Relaxed structures: La2Ti2O7

The outermost plane of O on both faces of a (110) film of La2Ti2O7 was replaced by S or Se. The film has 22 atoms in its cell. They relaxed, at the in-plane lattice that an earlier step gave it.

A (110) film of La2Ti2O7, about 12 Å thick (on the ordered crystal's own axes), relaxed in PBEsol (VASP):
22
Lattice="5.1424 0 0 -0.7207 6.0043 0 0 0 23.3902" pbc="T T F"
O 0.765 2.074 6.563
O 2.341 4.666 6.889
La 4.287 0.576 7.18
Ti 1.681 3.174 7.633
O 3.066 2.141 8.296
O 0.63 3.7 9.102
O 0.027 0.381 9.272
Ti 0.344 5.181 10.18
La 3.928 2.113 10.536
O 1.789 6 10.912
O 4.512 4.322 11.425
O 2.169 2.826 11.965
O 4.893 1.149 12.478
La 2.754 5.036 12.854
Ti 1.195 1.968 13.21
O 2.233 0.763 14.118
O 0.909 3.448 14.288
O 3.615 5.008 15.094
Ti -0.142 3.975 15.757
La 3.115 0.569 16.211
O 4.341 2.483 16.501
O 0.774 5.074 16.827

A (110) film of La2Ti2O7, about 12 Å thick (on the ordered crystal's own axes), relaxed in LDA+SOC (our DFT code):
22
Lattice="5.1424 0 0 -0.7207 6.0043 0 0 0 23.3902" pbc="T T F"
O 0.707 2.035 6.69
O 2.276 4.624 7.022
La 4.214 0.54 7.266
Ti 1.626 3.13 7.74
O 3.017 2.112 8.374
O 0.565 3.659 9.181
O -0.003 0.354 9.321
Ti 0.325 5.172 10.214
La 3.961 2.124 10.564
O 1.773 5.987 10.904
O 4.519 4.334 11.47
O 2.163 2.815 11.92
O 4.909 1.161 12.486
La 2.72 5.025 12.827
Ti 1.214 1.977 13.176
O 2.263 0.79 14.069
O 0.974 3.489 14.21
O 3.665 5.037 15.016
Ti -0.087 4.019 15.651
La 3.188 0.604 16.124
O 4.406 2.524 16.368
O 0.832 5.114 16.7

A (110) film of La2Ti2O7, about 12 Å thick (on the ordered crystal's own axes), relaxed in r2SCAN (our DFT code):
22
Lattice="5.1424 0 0 -0.7207 6.0043 0 0 0 23.3902" pbc="T T F"
O 0.78 2.08 6.508
O 2.307 4.672 6.846
La 4.301 0.564 7.129
Ti 1.68 3.171 7.593
O 3.074 2.15 8.248
O 0.641 3.679 9.079
O 0.052 0.371 9.242
Ti 0.359 5.168 10.155
La 3.922 2.107 10.516
O 1.8 5.983 10.886
O 4.523 4.333 11.409
O 2.158 2.815 11.982
O 4.881 1.166 12.504
La 2.759 5.041 12.874
Ti 1.18 1.981 13.236
O 2.207 0.774 14.148
O 0.898 3.469 14.311
O 3.607 4.999 15.142
Ti -0.141 3.977 15.797
La 3.101 0.58 16.261
O 4.375 2.476 16.544
O 0.759 5.069 16.883

A (110) film of La2Ti2O7, about 12 Å thick (on the ordered crystal's own axes), with S for the outermost O, relaxed in PBEsol (VASP):
22
Lattice="5.1424 0 0 -0.7207 6.0043 0 0 0 23.2508" pbc="T T F"
S 1.662 1.955 5.895
O 2.933 4.921 6.721
La 4.345 0.981 6.962
Ti 2.13 3.553 7.476
O 3.383 2.587 8.342
O 0.895 4.095 8.725
O 0.027 0.581 9.137
Ti 0.33 5.327 9.962
La 3.879 2.094 10.564
O 2.453 0.099 10.825
O 4.491 4.334 11.126
O 2.191 2.814 12.125
O 4.949 1.045 12.425
La 2.803 5.055 12.687
Ti 1.209 1.822 13.289
O 2.233 0.563 14.113
O 0.644 3.054 14.526
O 3.299 4.561 14.909
Ti 4.551 3.596 15.775
La 3.057 0.163 16.289
O 3.748 2.227 16.529
S -0.123 5.193 17.356

A (110) film of La2Ti2O7, about 12 Å thick (on the ordered crystal's own axes), with S for the outermost O, relaxed in LDA+SOC (our DFT code):
22
Lattice="5.1424 0 0 -0.7207 6.0043 0 0 0 23.2508" pbc="T T F"
S 1.275 1.686 6.117
O 2.413 4.65 7.08
La 3.954 0.672 7.152
Ti 1.724 3.201 7.756
O 3.061 2.29 8.504
O 0.496 3.67 9.047
O 5.084 0.429 9.183
Ti 0.262 5.228 10.04
La 4.084 2.143 10.587
O 1.735 5.993 10.715
O 4.501 4.414 11.354
O 2.181 2.735 11.896
O 4.947 1.156 12.536
La 2.598 5.006 12.664
Ti 1.277 1.921 13.21
O 2.318 0.716 14.068
O 1.043 3.478 14.203
O 3.62 4.859 14.747
Ti -0.185 3.948 15.495
La 3.448 0.473 16.098
O 4.269 2.498 16.17
S 0.264 5.463 17.134

A (110) film of La2Ti2O7, about 12 Å thick (on the ordered crystal's own axes), with S for the outermost O, relaxed in r2SCAN (our DFT code):
22
Lattice="5.1424 0 0 -0.7207 6.0043 0 0 0 23.2508" pbc="T T F"
S 1.337 1.753 5.896
O 2.507 4.667 6.938
La 4.039 0.704 6.997
Ti 1.772 3.228 7.612
O 3.08 2.289 8.396
O 0.55 3.703 8.925
O 0.015 0.457 9.096
Ti 0.302 5.232 9.977
La 4.05 2.124 10.54
O 1.774 5.991 10.696
O 4.51 4.417 11.289
O 2.172 2.731 11.961
O 4.908 1.158 12.555
La 2.632 5.025 12.711
Ti 1.237 1.916 13.274
O 2.245 0.687 14.155
O 0.989 3.446 14.326
O 3.602 4.859 14.855
Ti -0.233 3.92 15.639
La 3.363 0.44 16.253
O 4.174 2.482 16.313
S 0.202 5.395 17.354

A (110) film of La2Ti2O7, about 12 Å thick (on the ordered crystal's own axes), with Se for the outermost O, relaxed in PBEsol (VASP):
22
Lattice="5.1424 0 0 -0.7207 6.0043 0 0 0 23.2508" pbc="T T F"
Se 1.377 1.788 5.769
La 4.06 0.722 7.049
O 2.559 4.692 7.006
Ti 1.789 3.259 7.648
O 3.074 2.279 8.428
O 0.545 3.729 8.942
O 0.008 0.484 9.128
Ti 0.293 5.248 10.004
La 4.045 2.134 10.553
O 2.487 0 10.732
O 4.494 4.406 11.297
O 2.188 2.742 11.954
O 4.916 1.145 12.519
La 2.636 5.015 12.698
Ti 1.246 1.901 13.247
O 2.252 0.66 14.123
O 0.994 3.42 14.308
O 3.608 4.869 14.822
Ti -0.25 3.889 15.602
La 3.342 0.422 16.202
O 4.122 2.457 16.245
Se 0.162 5.36 17.482

A (110) film of La2Ti2O7, about 12 Å thick (on the ordered crystal's own axes), with Se for the outermost O, relaxed in LDA+SOC (our DFT code):
22
Lattice="5.1424 0 0 -0.7207 6.0043 0 0 0 23.2508" pbc="T T F"
Se 1.291 1.727 5.918
O 2.448 4.645 7.142
La 3.965 0.664 7.157
Ti 1.717 3.201 7.767
O 3.017 2.243 8.516
O 0.467 3.672 9.036
O -0.031 0.455 9.183
Ti 0.266 5.232 10.037
La 4.083 2.148 10.584
O 1.747 5.978 10.712
O 4.503 4.422 11.352
O 2.179 2.727 11.898
O 4.934 1.171 12.539
La 2.598 5.001 12.667
Ti 1.273 1.916 13.213
O 2.291 0.69 14.068
O 1.072 3.476 14.215
O 3.665 4.905 14.735
Ti -0.178 3.948 15.484
La 3.437 0.48 16.094
O 4.234 2.504 16.109
Se 0.248 5.422 17.332

A (110) film of La2Ti2O7, about 12 Å thick (on the ordered crystal's own axes), with Se for the outermost O, relaxed in r2SCAN (our DFT code):
22
Lattice="5.1424 0 0 -0.7207 6.0043 0 0 0 23.2508" pbc="T T F"
Se 1.36 1.805 5.695
La 4.054 0.706 6.998
O 2.552 4.668 7.01
Ti 1.769 3.236 7.623
O 3.036 2.246 8.406
O 0.523 3.708 8.912
O 0.04 0.484 9.098
Ti 0.305 5.239 9.974
La 4.05 2.129 10.538
O 1.783 5.979 10.695
O 4.511 4.425 11.287
O 2.17 2.724 11.964
O 4.898 1.17 12.555
La 2.632 5.02 12.713
Ti 1.234 1.91 13.276
O 2.22 0.661 14.153
O 1.016 3.441 14.339
O 3.645 4.903 14.844
Ti -0.23 3.913 15.628
O 4.13 2.481 16.241
La 3.348 0.439 16.252
Se 0.179 5.344 17.556
